Crystal record: LaFe3Ni2Ga (P63/mmc)

The starting structure is that of LaNi5Sn (P63/mmc), with the Ni on one of its sites replaced by Fe, and Sn replaced by Ga.

VASP relaxed the atoms and the lattice in PBE, with PBE PAW potentials (Fe_pv, Ni_pv, Ga_d, La), a 520 eV cutoff, Gaussian smearing of 0.1 eV and 6×6×2 k-points along the computed cell's own vectors. The spins are collinear and spin–orbit coupling is left out, so no moment has an orbital part. An atom's moment is the part within a sphere round it, so the atoms' moments needn't add up to the cell's. In a test, such moments on V to Ni lay typically 0.2 to 0.4 μB from measured ordered moments.

Computing times, on virtual CPUs of a shared Intel Xeon server
Method | k-points | Work | Runs | Total CPU time
PBE (VASP) | 6×6×2 | 1 cell of 28 atoms, relaxed | 2 | 6 h
A total includes any relaxation, mostly from another method's geometry, and further runs for band edges, spin states, other properties or references, whose cells and meshes can differ.

The PBE formation energy is against the pure elements, each relaxed by the same method, and has no fitted corrections. In a test on known compounds, such values lay typically 0.05 eV per atom from measured enthalpies, and over 0.18 in one case of ten. It doesn't show whether the crystal is stable against other compounds.

The crystal is hexagonal, P63/mmc (No. 194), with a = 4.902 Å, c = 19.955 Å. These and the sites are of the conventional cell, and the computed one has 28 atoms.

Element | Site | Position | Spin moment in PBE (μB)
Fe | 12k | 0.3335, 0.1668, 0.1441 | 2.30
Ni | 4f | 2/3, 1/3, 0.0418 | 0.22
Ni | 2d | 2/3, 1/3, 1/4 | 0.56
Ni | 2b | 0, 0, 1/4 | 0.47
Ga | 4f | 1/3, 2/3, 0.0865 | −0.09
La | 2c | 1/3, 2/3, 1/4 | −0.15
La | 2a | 0, 0, 0 | −0.11

Property | Method and value
Net spin moment of the 28-atom cell | PBE gives 28.79 μB
Formation energy | PBE gives −0.159 eV/atom
Volume | PBE gives 14.83 Å³ per atom

In PBE the state given has parallel spins, and no gap or one of under 0.1 eV. Its spins started with sizes of 3 μB on Fe and 1.5 μB on Ni. The crystal was relaxed from a start with parallel spins. No other order was tried, so the true one is left open. The relaxation kept the symmetry of the atoms and their starting spins. Any distortions of under 0.02 Å were then averaged out.